Relaxed structures from a DFT study of interstitial O in GeAsSe (Pnna)

They can include metastable forms and reference structures, such as a clean host or a free molecule. Learned potentials proposed many of the starting structures, and made any amorphous part.

A periodic cell (As32Ge32OSe32, charge -2), relaxed in r2SCAN+rVV10:
97
Lattice="10.1717 10.1885 0 10.1717 -10.1885 0 10.1717 0 -11.9088" pbc="T T T"
Se 25.196 -1.261 -10.79
Se 10.818 -1.626 -10.575
Se 15.615 -1.564 -10.578
Se 17.497 1.579 -10.57
Se 27.545 1.681 -10.563
Se 20.776 -1.581 -10.531
Se 12.436 1.631 -10.526
Se 22.518 1.628 -10.505
As 18.408 5.858 -10.433
As 14.896 -6.004 -10.286
As 19.975 -5.984 -10.313
As 13.158 -4.247 -10.274
As 18.243 -4.222 -10.336
As 23.288 -4.221 -10.335
As 20.105 4.126 -10.282
As 14.895 4.264 -10.338
O 17.859 8.656 -10.222
Ge 26.959 -0.323 -9.359
Ge 19.148 7.861 -9.16
Ge 11.516 0.012 -9.06
Ge 16.566 0.001 -9.088
Ge 24.309 -2.443 -8.985
Ge 21.667 0.018 -9.015
Ge 18.836 -7.657 -8.921
Ge 14.229 -2.536 -8.885
Ge 19.332 -2.549 -8.905
Ge 18.889 2.549 -8.885
Ge 13.845 2.601 -8.874
Ge 16.65 5.185 -8.856
Ge 24.017 2.486 -8.839
Ge 16.57 -5.091 -8.725
Ge 21.642 -5.099 -8.719
Ge 21.661 5.135 -8.62
As 25.183 0.755 -7.581
As 18.217 -0.888 -7.476
As 9.85 0.938 -7.491
As 14.937 0.907 -7.471
As 19.947 0.87 -7.453
Se 15.796 6.893 -7.46
As 13.184 -0.837 -7.44
As 23.329 -0.827 -7.392
Se 10.554 -3.434 -7.281
As 8.147 -0.801 -7.349
Se 17.451 3.587 -7.292
Se 17.523 -6.622 -7.214
Se 15.686 -3.472 -7.241
Se 20.713 -3.514 -7.226
Se 22.616 3.502 -7.196
Se 12.444 3.567 -7.203
Se 13.062 -3.571 -4.692
Se 7.993 -3.512 -4.658
Se 13.081 6.664 -4.657
Se 14.872 -6.721 -4.636
Se 18.156 -3.502 -4.597
Se 9.798 3.514 -4.623
Se 14.905 3.503 -4.63
Se 19.955 3.48 -4.644
As 10.538 -0.878 -4.464
As 5.493 -0.866 -4.437
As 15.653 -0.88 -4.373
As 20.732 -0.869 -4.385
As 7.23 0.884 -4.424
As 12.289 0.867 -4.422
As 17.39 0.874 -4.382
As 22.477 0.879 -4.415
Ge 8.875 -5.11 -3.162
Ge 13.988 -5.099 -3.154
Ge 11.637 -2.573 -3.068
Ge 8.893 5.096 -3.112
Ge 13.983 5.094 -3.145
Ge 11.208 -7.644 -2.971
Ge 6.585 -2.54 -2.997
Ge 6.139 2.553 -2.971
Ge 11.223 2.552 -2.972
Ge 11.686 7.646 -2.988
Ge 16.759 -2.527 -2.921
Ge 16.293 2.542 -2.947
Ge 3.832 0.017 -2.831
Ge 8.903 0.006 -2.823
Ge 13.953 -0.003 -2.807
Ge 19.059 -0.008 -2.767
As 12.297 -5.955 -1.552
As 10.552 -4.21 -1.584
As 15.65 5.991 -1.551
As 15.634 -4.211 -1.526
As 7.211 4.228 -1.517
As 12.312 4.231 -1.53
As 17.386 4.231 -1.529
As 10.583 5.996 -1.538
Se 12.996 -1.61 -1.367
Se 9.797 -8.579 -1.297
Se 2.952 -1.59 -1.343
Se 7.993 -1.578 -1.324
Se 4.718 1.595 -1.307
Se 9.816 1.585 -1.312
Se 14.847 1.596 -1.303
Se 18.105 -1.526 -1.239

A periodic cell (As16Ge16OSe16, charge -2), relaxed in r2SCAN+rVV10:
49
Lattice="10.1717 0 0 0 10.1885 0 0 0 11.9088" pbc="T T T"
Se 9.902 9.015 1.075
Se 2.197 1.663 1.314
Se 5.728 8.646 1.312
As 3.202 5.815 1.416
Se 7.286 1.715 1.465
As 4.88 4.086 1.622
As 9.848 4.205 1.583
As 8.076 5.902 1.588
O 2.519 8.568 1.628
Ge 1.528 9.861 2.503
Ge 3.888 7.846 2.661
Ge 6.44 0.041 2.904
Ge 9.057 7.751 2.858
Ge 3.622 2.519 2.997
Ge 1.429 5.177 3.011
Ge 8.831 2.539 3.09
Ge 6.414 5.126 3.266
As 9.962 0.769 4.325
Se 0.567 6.91 4.379
As 4.724 0.902 4.455
As 3.04 9.309 4.498
As 8.1 9.347 4.501
Se 2.266 3.645 4.616
Se 5.442 6.756 4.575
Se 7.458 3.592 4.734
Se 7.92 6.557 7.124
Se 9.808 3.473 7.224
Se 4.71 3.495 7.254
Se 2.916 6.683 7.25
As 7.203 0.875 7.446
As 0.441 9.324 7.407
As 5.447 9.303 7.416
As 2.171 0.913 7.468
Ge 3.778 5.07 8.748
Ge 8.884 5.083 8.691
Ge 6.56 7.6 8.782
Ge 6.127 2.534 8.924
Ge 1.033 2.551 8.921
Ge 1.501 7.675 8.904
Ge 8.91 10.173 8.995
Ge 3.81 10.175 9.085
As 7.209 4.248 10.334
As 0.348 6.007 10.3
As 5.471 5.987 10.294
As 2.076 4.258 10.364
Se 8.026 8.508 10.419
Se 9.747 1.58 10.545
Se 4.705 1.597 10.585
Se 2.828 8.672 10.614

A periodic cell (As32Ge32OSe32, charge -2), relaxed in r2SCAN+rVV10:
97
Lattice="10.1717 10.1885 0 10.1717 -10.1885 0 10.1717 0 -11.9088" pbc="T T T"
Se 20.059 8.985 -10.805
Se 15.838 -1.595 -10.59
Se 20.711 -1.583 -10.576
Se 22.579 1.579 -10.568
Se 12.311 1.651 -10.574
Se 25.837 -1.566 -10.53
Se 17.518 1.636 -10.544
Se 27.589 1.632 -10.495
As 13.328 -4.335 -10.434
As 19.973 4.277 -10.36
As 18.189 5.977 -10.352
As 15.017 -6.072 -10.275
As 19.973 -6.006 -10.289
As 18.233 -4.253 -10.284
As 23.32 -4.215 -10.347
As 14.88 4.213 -10.334
O 12.656 -1.635 -10.158
Ge 11.673 -0.323 -9.344
Ge 14.039 -2.332 -9.142
Ge 16.596 0.018 -9.08
Ge 21.644 -0.001 -9.09
Ge 26.735 0.023 -9.007
Ge 19.208 7.761 -9.011
Ge 19.307 -2.542 -8.897
Ge 24.404 -2.547 -8.904
Ge 13.757 2.536 -8.935
Ge 18.931 2.604 -8.898
Ge 23.959 2.553 -8.877
Ge 21.725 5.193 -8.871
Ge 18.925 -7.705 -8.837
Ge 21.652 -5.089 -8.734
Ge 16.546 5.093 -8.735
Ge 16.576 -5.062 -8.618
As 9.914 0.747 -7.575
Se 10.69 -3.287 -7.481
As 23.288 -0.89 -7.471
As 18.256 -0.842 -7.46
As 20.008 0.907 -7.485
As 14.952 0.956 -7.498
As 8.055 -0.835 -7.394
As 25.015 0.872 -7.445
Se 20.764 -3.474 -7.25
Se 15.646 -3.432 -7.289
As 13.246 -0.771 -7.347
Se 22.508 3.591 -7.298
Se 17.535 -6.689 -7.186
Se 12.431 3.561 -7.23
Se 17.532 3.571 -7.227
Se 15.619 6.671 -7.233
Se 14.861 -6.719 -4.654
Se 18.147 -3.58 -4.696
Se 13.07 -3.517 -4.661
Se 7.994 -3.517 -4.641
Se 9.793 3.464 -4.634
Se 14.887 3.518 -4.62
Se 19.984 3.504 -4.628
Se 13.075 6.697 -4.579
As 15.622 -0.875 -4.475
As 5.468 -0.88 -4.374
As 10.577 -0.866 -4.431
As 20.731 -0.895 -4.371
As 7.213 0.869 -4.411
As 12.318 0.881 -4.43
As 17.378 0.866 -4.429
As 22.464 0.863 -4.377
Ge 13.955 -5.121 -3.172
Ge 8.903 5.085 -3.154
Ge 8.896 -5.096 -3.137
Ge 16.715 -2.578 -3.083
Ge 13.983 5.095 -3.103
Ge 6.596 -2.546 -2.97
Ge 11.668 -2.546 -2.997
Ge 6.118 2.542 -2.978
Ge 11.231 2.545 -2.971
Ge 16.311 2.546 -2.974
Ge 11.197 -7.653 -2.945
Ge 11.669 7.661 -2.906
Ge 3.796 -0.008 -2.761
Ge 8.915 0.015 -2.823
Ge 13.988 -0.001 -2.829
Ge 19.032 -0.01 -2.808
As 15.632 -4.215 -1.599
As 7.207 4.23 -1.558
As 12.3 -5.968 -1.53
As 5.5 -4.203 -1.523
As 10.567 -4.204 -1.546
As 12.299 4.218 -1.514
As 17.399 4.22 -1.524
As 10.549 5.969 -1.519
Se 18.07 -1.621 -1.378
Se 9.749 -8.597 -1.302
Se 8.035 -1.588 -1.331
Se 13.082 -1.588 -1.33
Se 4.707 1.615 -1.299
Se 9.804 1.597 -1.306
Se 14.903 1.576 -1.316
Se 2.839 -1.516 -1.226

A periodic cell (As16Ge16OSe16), relaxed in r2SCAN+rVV10:
49
Lattice="10.1717 0 0 0 10.1885 0 0 0 11.9088" pbc="T T T"
Se 0.161 8.698 1.243
Se 2.146 1.507 1.36
Se 7.231 1.623 1.412
As 3.099 5.828 1.449
Se 5.652 8.533 1.447
As 9.9 4.023 1.535
As 8.124 5.703 1.473
As 4.8 4.057 1.567
Ge 9.278 7.31 2.82
Ge 1.212 10.098 2.832
Ge 6.307 0.076 2.934
Ge 4.099 7.529 2.94
Ge 3.578 2.464 3.006
Ge 8.747 2.492 3.045
Ge 1.415 5.004 3.059
Ge 6.411 5.016 3.194
O 8.028 7.992 3.875
As 2.881 9.141 4.371
As 4.542 0.79 4.47
As 9.85 0.886 4.505
Se 0.609 6.666 4.523
Se 2.236 3.502 4.658
Se 7.384 3.502 4.717
Se 5.321 6.493 4.688
As 7.859 9.556 4.735
Se 7.946 6.643 7.21
Se 4.675 3.469 7.311
Se 9.796 3.468 7.297
Se 2.839 6.662 7.294
As 0.382 9.304 7.527
As 5.441 9.351 7.522
As 2.125 0.883 7.574
As 7.192 0.92 7.586
Ge 8.856 5.088 8.74
Ge 3.751 5.073 8.779
Ge 6.554 7.634 8.879
Ge 1.009 2.546 9.004
Ge 6.07 2.557 9.017
Ge 1.468 7.649 8.976
Ge 8.881 10.187 9.134
Ge 3.794 0.003 9.17
As 5.429 6.002 10.332
As 2.072 4.254 10.415
As 7.166 4.272 10.368
As 0.327 5.981 10.362
Se 2.903 8.579 10.64
Se 7.96 8.558 10.566
Se 4.651 1.615 10.681
Se 9.752 1.585 10.654

A periodic cell (As16Ge16OSe16), relaxed in r2SCAN+rVV10:
49
Lattice="10.1717 0 0 0 10.1885 0 0 0 11.9088" pbc="T T T"
O 4.954 3.978 0.178
Se 2.169 1.518 1.292
Se 0.399 8.536 1.294
Se 5.449 8.543 1.321
Se 7.178 1.581 1.351
As 8.084 5.889 1.481
As 9.801 4.128 1.559
As 2.832 6.024 1.569
As 4.582 4.308 1.778
Ge 1.258 10.137 2.81
Ge 6.332 10.139 2.828
Ge 9.127 7.593 2.938
Ge 3.552 2.405 2.997
Ge 8.642 2.497 2.983
Ge 4.011 7.634 2.984
Ge 1.234 5.063 3.179
Ge 6.474 5.131 3.183
As 9.742 0.821 4.402
As 2.893 9.244 4.448
As 8.01 9.234 4.396
As 4.664 0.797 4.474
Se 2.208 3.479 4.639
Se 5.435 6.655 4.644
Se 7.28 3.506 4.672
Se 0.299 6.629 4.664
Se 7.993 6.643 7.233
Se 9.819 3.438 7.274
Se 4.725 3.473 7.332
Se 2.888 6.585 7.29
As 2.145 0.859 7.525
As 7.243 0.891 7.527
As 0.394 9.288 7.506
As 5.517 9.298 7.461
Ge 8.858 5.037 8.727
Ge 3.803 5.044 8.84
Ge 1.476 7.598 8.916
Ge 6.543 7.577 8.894
Ge 1.042 2.512 8.978
Ge 6.116 2.503 9.01
Ge 3.837 10.128 9.074
Ge 8.89 10.154 9.114
As 0.339 5.948 10.32
As 2.084 4.215 10.419
As 7.221 4.219 10.381
As 5.474 5.94 10.424
Se 4.66 1.521 10.61
Se 9.79 1.545 10.627
Se 2.926 8.531 10.556
Se 7.958 8.555 10.563

A periodic cell (As16Ge16OSe16, charge -1, atomic moments summing to 0.6 μB), relaxed in r2SCAN+rVV10:
49
Lattice="10.1717 0 0 0 10.1885 0 0 0 11.9088" pbc="T T T"
Se 2.147 1.584 1.246
Se 0.295 8.614 1.253
Se 7.26 1.592 1.37
Se 5.636 8.526 1.369
As 4.729 4.203 1.503
As 2.991 5.944 1.455
As 8.019 5.921 1.547
As 9.764 4.184 1.583
Ge 1.249 10.18 2.743
Ge 3.576 2.542 2.897
Ge 4.058 7.625 2.914
Ge 9.107 7.636 2.944
Ge 6.39 10.181 2.875
Ge 8.677 2.548 3.036
Ge 1.301 5.11 3.098
Ge 6.336 5.083 3.167
As 2.906 9.274 4.339
As 4.619 0.869 4.371
As 9.803 0.863 4.428
As 8.064 9.281 4.456
Se 2.174 3.491 4.582
Se 0.41 6.722 4.587
Se 7.267 3.536 4.685
Se 5.363 6.645 4.656
Se 4.659 3.676 7.155
Se 9.922 3.696 7.179
As 2.138 0.995 7.337
As 7.034 0.954 7.285
Se 8.037 6.786 7.255
Se 2.738 6.803 7.448
As 5.346 9.347 7.416
As 0.377 9.416 7.484
Ge 8.965 5.19 8.732
Ge 1.078 2.597 8.822
Ge 6.06 2.628 8.773
Ge 3.818 5.149 8.771
Ge 8.725 0.222 8.854
Ge 6.536 7.737 8.857
Ge 3.672 10.158 9.126
O 0.723 8.814 9.166
Ge 1.765 7.437 9.54
As 7.242 4.236 10.211
As 5.556 6.005 10.316
Se 9.693 1.729 10.412
As 2.219 4.115 10.389
Se 7.91 8.836 10.438
Se 4.713 1.678 10.468
As 0.395 5.762 10.565
Se 3.357 8.364 10.956

A periodic cell (As16Ge16OSe16, charge -1, atomic moments summing to 0.5 μB), relaxed in r2SCAN+rVV10:
49
Lattice="10.1717 0 0 0 10.1885 0 0 0 11.9088" pbc="T T T"
As 2.854 5.414 1.096
Se 2.141 1.57 1.309
Se 5.743 8.812 1.313
Se 7.506 1.653 1.369
As 4.841 3.963 1.413
O 3.455 7.066 1.42
Se 0.298 8.594 1.415
As 8.051 6.013 1.587
As 9.829 4.315 1.674
Ge 1.26 0.013 2.84
Ge 4.2 7.902 2.824
Ge 6.481 0.184 2.891
Ge 3.577 2.552 2.944
Ge 6.318 5.049 3.034
Ge 8.789 2.653 3.089
Ge 9.067 7.674 3.114
Ge 1.38 5.322 3.191
As 4.682 0.954 4.431
As 2.985 9.332 4.374
As 9.851 0.941 4.512
Se 5.222 6.56 4.495
As 8.043 9.414 4.516
Se 2.192 3.548 4.604
Se 7.2 3.547 4.639
Se 0.224 6.739 4.827
Se 9.72 3.518 7.148
Se 7.879 6.682 7.24
Se 4.718 3.512 7.278
Se 2.911 6.702 7.253
As 2.145 0.872 7.436
As 7.181 0.909 7.518
As 0.397 9.306 7.461
As 5.444 9.33 7.524
Ge 8.856 5.096 8.698
Ge 1.012 2.575 8.785
Ge 3.809 5.116 8.751
Ge 1.489 7.656 8.918
Ge 6.545 7.659 8.947
Ge 6.106 2.571 8.985
Ge 3.756 0.036 9.116
Ge 8.896 0.01 9.058
As 2.086 4.217 10.277
As 0.369 5.963 10.295
As 7.2 4.275 10.379
As 5.443 5.995 10.383
Se 9.8 1.643 10.503
Se 4.667 1.627 10.626
Se 2.881 8.607 10.598
Se 8.022 8.604 10.565

A periodic cell (As16Ge16OSe16), relaxed in HSE06:
49
Lattice="10.1717 0 0 0 10.1885 0 0 0 11.9088" pbc="T T T"
Se 5.512 8.584 1.31
Se 2.172 1.607 1.379
Se 7.285 1.587 1.365
Se 0.429 8.555 1.367
As 4.735 4.178 1.609
As 2.998 5.901 1.587
As 8.119 5.934 1.613
As 9.839 4.197 1.656
Ge 1.297 10.175 2.838
Ge 6.397 10.161 2.823
Ge 4.088 7.626 2.949
Ge 3.619 2.529 3.022
Ge 8.694 2.529 3.027
Ge 9.19 7.612 3.027
Ge 1.332 5.087 3.233
Ge 6.404 5.087 3.174
As 4.715 0.84 4.412
As 9.783 0.843 4.427
As 2.98 9.276 4.393
As 8.052 9.277 4.42
Se 5.494 6.702 4.625
Se 2.25 3.494 4.695
Se 7.28 3.496 4.668
Se 0.422 6.692 4.7
Se 9.846 3.561 7.218
Se 2.914 6.699 7.239
Se 4.873 3.657 7.418
Se 7.779 6.547 7.38
As 0.425 9.377 7.423
As 2.172 0.945 7.453
As 7.225 0.941 7.511
As 5.5 9.378 7.49
Ge 8.914 5.036 8.791
Ge 3.793 5.207 8.829
Ge 1.483 7.69 8.839
Ge 1.068 2.606 8.869
Ge 8.92 0.023 9.028
Ge 6.194 2.529 9.047
Ge 6.511 7.753 8.997
Ge 3.812 0.072 9.057
As 2.088 4.282 10.337
As 0.391 6.054 10.289
Se 9.812 1.634 10.506
As 7.58 3.906 10.533
As 5.133 6.413 10.521
Se 8.075 8.63 10.547
Se 2.861 8.672 10.51
Se 4.659 1.63 10.608
O 6.436 5.244 10.961

A periodic cell (As16Ge16OSe16, charge -1, net moment 1 μB), relaxed in HSE06:
49
Lattice="10.1717 0 0 0 10.1885 0 0 0 11.9088" pbc="T T T"
As 4.784 4.741 1.103
Se 5.475 8.638 1.304
Se 1.861 1.351 1.36
O 4.176 3.099 1.43
As 2.82 6.212 1.391
Se 0.152 8.518 1.373
Se 7.331 1.589 1.494
As 9.784 4.102 1.646
As 8.026 5.802 1.633
Ge 3.428 2.275 2.821
Ge 4.061 7.626 2.924
Ge 1.129 9.983 2.92
Ge 6.356 10.153 2.867
Ge 1.336 5.148 3.026
Ge 9.022 7.497 3.05
Ge 8.726 2.496 3.188
Ge 6.274 4.857 3.156
As 4.608 0.813 4.386
As 2.931 9.194 4.419
As 9.714 0.715 4.548
Se 2.455 3.66 4.467
Se 5.488 6.653 4.543
As 7.938 9.188 4.483
Se 0.449 6.66 4.607
Se 7.415 3.503 4.858
Se 8.098 6.704 7.188
Se 4.715 3.478 7.271
Se 9.842 3.454 7.266
Se 2.915 6.659 7.27
As 5.525 9.37 7.429
As 2.168 0.896 7.533
As 7.271 0.914 7.489
As 0.453 9.321 7.53
Ge 8.928 5.092 8.691
Ge 3.814 5.07 8.751
Ge 6.62 7.646 8.793
Ge 6.142 2.55 8.929
Ge 1.534 7.631 8.937
Ge 1.053 2.549 8.975
Ge 3.864 10.18 9.075
Ge 8.91 10.184 9.083
As 7.231 4.278 10.288
As 0.388 5.967 10.319
As 5.505 6.007 10.253
As 2.145 4.253 10.381
Se 8.003 8.557 10.507
Se 4.732 1.585 10.57
Se 9.763 1.593 10.586
Se 2.995 8.566 10.554

A periodic cell (As16Ge16OSe16, charge -2), relaxed in HSE06:
49
Lattice="10.1717 0 0 0 10.1885 0 0 0 11.9088" pbc="T T T"
Se 9.89 9.023 1.083
Se 2.185 1.653 1.336
Se 5.73 8.627 1.33
As 3.205 5.807 1.44
Se 7.29 1.7 1.474
As 4.878 4.087 1.646
As 9.836 4.203 1.612
As 8.069 5.89 1.6
O 2.525 8.56 1.651
Ge 1.545 9.835 2.499
Ge 3.889 7.845 2.668
Ge 6.448 0.027 2.9
Ge 9.063 7.739 2.854
Ge 3.611 2.515 3.001
Ge 1.433 5.163 3.02
Ge 8.825 2.518 3.095
Ge 6.423 5.114 3.277
As 9.98 0.745 4.305
As 4.726 0.889 4.437
Se 0.581 6.91 4.361
As 3.047 9.304 4.5
As 8.116 9.337 4.484
Se 2.255 3.628 4.615
Se 5.454 6.758 4.559
Se 7.449 3.562 4.73
Se 7.947 6.587 7.137
Se 9.795 3.471 7.239
Se 2.92 6.696 7.244
Se 4.686 3.491 7.254
As 0.438 9.346 7.442
As 5.463 9.335 7.428
As 2.157 0.925 7.474
As 7.21 0.897 7.454
Ge 3.775 5.085 8.732
Ge 8.885 5.094 8.689
Ge 6.568 7.611 8.775
Ge 6.108 2.548 8.914
Ge 1.02 2.557 8.928
Ge 1.512 7.676 8.896
Ge 8.896 10.185 9.013
Ge 3.805 0.001 9.069
As 2.076 4.271 10.342
As 7.195 4.263 10.305
As 0.353 6.013 10.287
As 5.47 5.996 10.269
Se 8.014 8.517 10.42
Se 9.736 1.591 10.541
Se 4.689 1.608 10.563
Se 2.862 8.657 10.579

A periodic cell (As16Ge16OSe16), relaxed in DD-RSH-CAM:
49
Lattice="10.1717 0 0 0 10.1885 0 0 0 11.9088" pbc="T T T"
Se 5.515 8.582 1.308
Se 2.17 1.608 1.379
Se 7.281 1.587 1.363
Se 0.43 8.555 1.364
As 4.737 4.176 1.604
As 2.997 5.9 1.58
As 8.118 5.933 1.606
As 9.841 4.195 1.651
Ge 1.297 10.174 2.838
Ge 6.397 10.16 2.823
Ge 4.091 7.625 2.948
Ge 3.617 2.528 3.023
Ge 8.691 2.528 3.026
Ge 9.19 7.612 3.026
Ge 1.332 5.088 3.234
Ge 6.404 5.087 3.176
As 4.716 0.841 4.419
As 9.782 0.845 4.432
As 2.981 9.274 4.399
As 8.051 9.276 4.426
Se 5.497 6.704 4.626
Se 2.248 3.493 4.697
Se 7.281 3.497 4.669
Se 0.423 6.695 4.7
Se 9.84 3.561 7.218
Se 2.917 6.699 7.237
As 2.173 0.946 7.446
Se 4.87 3.655 7.418
Se 7.777 6.547 7.379
As 0.426 9.376 7.417
As 7.225 0.944 7.506
As 5.5 9.376 7.485
Ge 8.911 5.038 8.793
Ge 3.795 5.207 8.831
Ge 1.486 7.69 8.838
Ge 1.066 2.607 8.869
Ge 8.921 0.025 9.027
Ge 6.191 2.531 9.049
Ge 6.513 7.753 9
Ge 3.813 0.072 9.056
As 2.087 4.282 10.342
As 0.39 6.057 10.294
Se 9.807 1.639 10.506
As 7.571 3.914 10.54
As 5.141 6.408 10.527
Se 8.081 8.63 10.547
Se 2.872 8.665 10.509
Se 4.656 1.63 10.61
O 6.434 5.244 10.958

A periodic cell (As16Ge16OSe16, charge -1, net moment 1 μB), relaxed in DD-RSH-CAM:
49
Lattice="10.1717 0 0 0 10.1885 0 0 0 11.9088" pbc="T T T"
As 4.782 4.704 1.101
Se 5.486 8.635 1.298
Se 1.866 1.348 1.351
As 2.831 6.194 1.378
Se 0.156 8.515 1.37
Se 7.326 1.594 1.492
O 4.178 3.097 1.462
As 9.785 4.097 1.637
As 8.026 5.801 1.619
Ge 3.429 2.279 2.814
Ge 4.067 7.619 2.912
Ge 1.137 9.98 2.916
Ge 6.354 10.153 2.868
Ge 1.34 5.141 3.019
Ge 9.025 7.493 3.049
Ge 6.278 4.852 3.146
Ge 8.722 2.496 3.19
As 4.603 0.822 4.391
As 2.936 9.186 4.422
As 9.711 0.703 4.548
Se 2.466 3.662 4.469
Se 5.492 6.646 4.534
As 7.927 9.177 4.497
Se 0.455 6.65 4.606
Se 7.415 3.514 4.861
Se 8.081 6.701 7.176
Se 4.706 3.486 7.27
Se 9.835 3.46 7.262
Se 2.91 6.657 7.255
As 5.521 9.363 7.419
As 2.165 0.899 7.543
As 7.264 0.916 7.487
As 0.452 9.317 7.517
Ge 8.919 5.099 8.689
Ge 3.806 5.077 8.752
Ge 6.625 7.653 8.8
Ge 6.137 2.56 8.929
Ge 1.541 7.635 8.935
Ge 1.045 2.562 8.979
Ge 8.914 0.004 9.083
Ge 3.872 10.184 9.081
As 7.233 4.279 10.303
As 0.389 5.968 10.322
As 5.507 6.008 10.258
As 2.146 4.253 10.4
Se 8.005 8.571 10.517
Se 4.737 1.592 10.579
Se 9.763 1.599 10.595
Se 2.987 8.581 10.566

A periodic cell (As16Ge16OSe16, charge -2), relaxed in DD-RSH-CAM:
49
Lattice="10.1717 0 0 0 10.1885 0 0 0 11.9088" pbc="T T T"
Se 9.895 9.024 1.079
Se 2.186 1.643 1.335
Se 5.721 8.635 1.323
As 3.204 5.806 1.432
Se 7.29 1.697 1.473
As 4.876 4.084 1.638
As 9.836 4.198 1.606
As 8.068 5.886 1.592
O 2.537 8.565 1.673
Ge 1.559 9.82 2.495
Ge 3.882 7.851 2.662
Ge 9.064 7.738 2.849
Ge 6.446 0.026 2.9
Ge 3.607 2.513 3
Ge 1.432 5.163 3.017
Ge 8.823 2.515 3.097
Ge 6.421 5.114 3.275
As 9.986 0.739 4.304
As 4.726 0.892 4.445
Se 0.583 6.912 4.358
As 3.048 9.301 4.511
As 8.116 9.332 4.487
Se 2.253 3.63 4.614
Se 5.448 6.762 4.551
Se 7.448 3.564 4.731
Se 7.951 6.59 7.136
Se 9.795 3.471 7.238
Se 2.919 6.698 7.244
Se 4.684 3.493 7.252
As 7.21 0.9 7.449
As 0.439 9.346 7.442
As 5.462 9.336 7.422
As 2.157 0.927 7.473
Ge 3.774 5.086 8.733
Ge 8.887 5.095 8.689
Ge 6.57 7.612 8.773
Ge 1.017 2.558 8.931
Ge 6.105 2.551 8.914
Ge 1.514 7.676 8.9
Ge 8.895 10.187 9.016
Ge 3.806 0.003 9.071
As 7.194 4.264 10.309
As 0.351 6.014 10.295
As 5.469 6 10.273
As 2.076 4.271 10.35
Se 8.012 8.518 10.421
Se 9.736 1.591 10.546
Se 4.688 1.61 10.566
Se 2.87 8.653 10.58

A periodic cell (As16Ge16OSe16, charge -1, net moment 1 μB), relaxed in HSE06:
49
Lattice="10.1717 0 0 0 10.1885 0 0 0 11.9088" pbc="T T T"
As 2.869 5.422 1.099
Se 2.136 1.563 1.308
Se 5.777 8.81 1.332
Se 7.493 1.663 1.383
As 4.838 3.965 1.411
O 3.46 7.066 1.441
Se 0.303 8.585 1.449
As 8.05 6.026 1.621
As 9.818 4.335 1.69
Ge 1.264 0.018 2.844
Ge 4.215 7.9 2.807
Ge 6.493 0.189 2.9
Ge 3.564 2.556 2.929
Ge 6.316 5.038 3.035
Ge 8.783 2.659 3.087
Ge 9.077 7.676 3.143
Ge 1.383 5.335 3.184
As 3.008 9.342 4.348
As 4.684 0.963 4.407
As 9.854 0.951 4.502
Se 5.215 6.554 4.47
As 8.061 9.433 4.519
Se 2.183 3.545 4.58
Se 7.188 3.529 4.628
Se 0.22 6.73 4.841
Se 9.702 3.508 7.17
Se 4.706 3.502 7.293
Se 2.909 6.709 7.264
Se 7.902 6.7 7.254
As 2.129 0.861 7.452
As 7.18 0.898 7.531
As 0.388 9.306 7.473
As 5.453 9.329 7.537
Ge 3.804 5.115 8.745
Ge 8.854 5.098 8.697
Ge 0.998 2.571 8.788
Ge 1.491 7.656 8.916
Ge 6.096 2.563 8.978
Ge 6.557 7.657 8.951
Ge 3.756 0.029 9.108
Ge 8.892 0.008 9.065
As 2.087 4.208 10.26
As 0.378 5.951 10.277
As 7.197 4.269 10.354
As 5.449 5.982 10.362
Se 9.78 1.652 10.49
Se 4.64 1.636 10.601
Se 2.886 8.605 10.582
Se 8.03 8.597 10.559

A periodic cell (As16Ge16OSe16, charge -1, net moment 1 μB), relaxed in DD-RSH-CAM:
49
Lattice="10.1717 0 0 0 10.1885 0 0 0 11.9088" pbc="T T T"
As 2.865 5.456 1.103
Se 2.129 1.573 1.303
Se 5.777 8.81 1.327
Se 7.488 1.665 1.378
As 4.825 3.981 1.402
Se 0.31 8.583 1.445
O 3.458 7.068 1.477
As 8.05 6.026 1.612
As 9.817 4.329 1.673
Ge 1.272 0.018 2.84
Ge 4.22 7.902 2.811
Ge 6.492 0.189 2.897
Ge 3.559 2.564 2.922
Ge 6.311 5.043 3.033
Ge 8.778 2.66 3.084
Ge 9.08 7.676 3.138
Ge 1.373 5.328 3.177
As 4.681 0.966 4.403
As 3.009 9.337 4.358
As 9.856 0.95 4.5
Se 5.221 6.56 4.478
As 8.059 9.431 4.523
Se 2.18 3.549 4.577
Se 7.183 3.532 4.626
Se 0.223 6.723 4.836
Se 9.71 3.511 7.166
Se 7.902 6.692 7.246
Se 4.703 3.504 7.287
Se 2.909 6.704 7.258
As 2.132 0.864 7.452
As 7.176 0.897 7.533
As 0.394 9.303 7.466
As 5.45 9.323 7.532
Ge 3.8 5.113 8.746
Ge 8.851 5.094 8.698
Ge 0.995 2.571 8.795
Ge 1.497 7.654 8.917
Ge 6.564 7.653 8.947
Ge 6.09 2.567 8.98
Ge 3.759 0.028 9.114
Ge 8.897 0.005 9.063
As 2.089 4.204 10.274
As 0.38 5.947 10.279
As 7.202 4.262 10.369
As 5.453 5.978 10.363
Se 9.78 1.647 10.498
Se 4.647 1.629 10.611
Se 2.891 8.6 10.588
Se 8.034 8.596 10.559
